Relaxed structures: CuBiSCl2

The amount of Zn in CuBiSCl2 was varied, by putting it in place of one Cu atom in cells of 30 and 20 atoms. In each cell the atoms and the lattice relaxed.

CuBiSCl2 (Cmcm), relaxed in rev-vdW-DF2 (VASP):
{"group": "Cmcm", "cell": {"a": 4.036, "b": 12.656, "c": 8.477}, "sites": [["Bi", "4c", 0, 0.2918, 0.25], ["Cl", "8f", 0, 0.3524, 0.5642], ["Cu", "4a", 0, 0, 0], ["S", "4c", 0, 0.0646, 0.75]]}

CuBiSCl2 (Cmcm), relaxed in LDA (SIESTA):
{"group": "Cmcm", "cell": {"a": 3.985, "b": 12.062, "c": 8.46}, "sites": [["Bi", "4c", 0, 0.2856, 0.25], ["Cl", "8f", 0, 0.3576, 0.5636], ["Cu", "4a", 0, 0, 0], ["S", "4c", 0, 0.0641, 0.75]]}

Zn substituting for Cu in CuBiSCl2 (Cmcm), 16.7% Zn, relaxed in r2SCAN+D3(BJ) (VASP):
{"group": "C2/m", "cell": {"a": 12.279, "b": 12.525, "c": 8.507, "beta": 90.47}, "sites": [["Bi", "4i", 0.2023, 0.5, 0.2523], ["Bi", "8j", 0.2018, 0.1711, 0.2551], ["Cl", "4i", 0.1425, 0.5, 0.9387], ["Cl", "4i", 0.1435, 0.5, 0.5625], ["Cl", "8j", 0.1408, 0.1533, 0.9421], ["Cl", "8j", 0.1488, 0.1656, 0.5624], ["Cu", "2c", 0, 0, 0.5], ["Cu", "4g", 0, 0.3574, 0], ["Cu", "4h", 0, 0.3508, 0.5], ["S", "4i", 0.0679, 0, 0.2595], ["S", "8j", 0.0627, 0.334, 0.2498], ["Zn", "2a", 0, 0, 0]]}

Zn substituting for Cu in CuBiSCl2 (Cmcm), 16.7% Zn, relaxed in rev-vdW-DF2 (VASP):
{"group": "C2/m", "cell": {"a": 12.357, "b": 12.59, "c": 8.509, "beta": 90.44}, "sites": [["Bi", "4i", 0.2047, 0.5, 0.2528], ["Bi", "8j", 0.2062, 0.1711, 0.2541], ["Cl", "4i", 0.1437, 0.5, 0.9375], ["Cl", "4i", 0.1453, 0.5, 0.5648], ["Cl", "8j", 0.1427, 0.1558, 0.9403], ["Cl", "8j", 0.1492, 0.1659, 0.5636], ["Cu", "2c", 0, 0, 0.5], ["Cu", "4g", 0, 0.3536, 0], ["Cu", "4h", 0, 0.3457, 0.5], ["S", "4i", 0.0695, 0, 0.2586], ["S", "8j", 0.0642, 0.3337, 0.25], ["Zn", "2a", 0, 0, 0]]}

Zn substituting for Cu in CuBiSCl2 (Cmcm), 16.7% Zn, relaxed in LDA (SIESTA):
{"group": "C2/m", "cell": {"a": 11.821, "b": 12.355, "c": 8.482, "beta": 90.48}, "sites": [["Bi", "4i", 0.2108, 0.5, 0.2533], ["Bi", "8j", 0.2143, 0.1703, 0.253], ["Cl", "4i", 0.1402, 0.5, 0.5645], ["Cl", "4i", 0.141, 0.5, 0.9368], ["Cl", "8j", 0.1409, 0.1571, 0.9391], ["Cl", "8j", 0.1441, 0.1649, 0.5624], ["Cu", "2c", 0, 0, 0.5], ["Cu", "4g", 0, 0.353, 0], ["Cu", "4h", 0, 0.345, 0.5], ["S", "4i", 0.0697, 0, 0.2579], ["S", "8j", 0.0631, 0.3321, 0.2496], ["Zn", "2a", 0, 0, 0]]}

Zn substituting for Cu in CuBiSCl2 (Cmcm), 25% Zn, relaxed in r2SCAN+D3(BJ) (VASP):
{"group": "P-1", "cell": {"a": 6.5, "b": 8.403, "c": 9.532, "alpha": 64.02, "beta": 82.25, "gamma": 70.91}, "sites": [["Bi", "2i", 0.3902, 0.5228, 0.2579], ["Bi", "2i", 0.3975, 0.0211, 0.255], ["Cl", "2i", 0.2651, 0.1824, 0.9444], ["Cl", "2i", 0.2897, 0.4008, 0.5649], ["Cl", "2i", 0.2902, 0.7343, 0.945], ["Cl", "2i", 0.2996, 0.8881, 0.5648], ["Cu", "1c", 0, 0.5, 0], ["Cu", "2i", 0.0606, 0.7195, 0.5332], ["S", "2i", 0.1245, 0.3444, 0.2437], ["S", "2i", 0.1255, 0.8358, 0.2688], ["Zn", "1a", 0, 0, 0]]}

Zn substituting for Cu in CuBiSCl2 (Cmcm), 25% Zn, relaxed in rev-vdW-DF2 (VASP):
{"group": "P-1", "cell": {"a": 6.521, "b": 8.491, "c": 9.529, "alpha": 63.77, "beta": 82.23, "gamma": 70.66}, "sites": [["Bi", "2i", 0.4045, 0.5177, 0.2594], ["Bi", "2i", 0.4076, 0.0189, 0.2557], ["Cl", "2i", 0.2666, 0.1831, 0.9426], ["Cl", "2i", 0.2951, 0.7325, 0.9435], ["Cl", "2i", 0.2966, 0.3923, 0.5668], ["Cl", "2i", 0.2973, 0.894, 0.5669], ["Cu", "1c", 0, 0.5, 0], ["Cu", "2i", 0.0221, 0.7389, 0.5186], ["S", "2i", 0.1307, 0.3442, 0.2445], ["S", "2i", 0.1335, 0.8326, 0.2678], ["Zn", "1a", 0, 0, 0]]}

Zn substituting for Cu in CuBiSCl2 (Cmcm), 25% Zn, relaxed in LDA (SIESTA):
{"group": "P-1", "cell": {"a": 6.261, "b": 8.307, "c": 9.475, "alpha": 64.05, "beta": 82.04, "gamma": 70.57}, "sites": [["Bi", "2i", 0.4171, 0.5176, 0.2545], ["Bi", "2i", 0.4195, 0.0174, 0.2547], ["Cl", "2i", 0.2713, 0.1932, 0.9389], ["Cl", "2i", 0.2848, 0.4004, 0.5637], ["Cl", "2i", 0.2856, 0.7288, 0.9406], ["Cl", "2i", 0.2888, 0.8912, 0.5651], ["Cu", "1c", 0, 0.5, 0], ["Cu", "2i", 0.0435, 0.7228, 0.5247], ["S", "2i", 0.1294, 0.8352, 0.2654], ["S", "2i", 0.1301, 0.3446, 0.2442], ["Zn", "1a", 0, 0, 0]]}
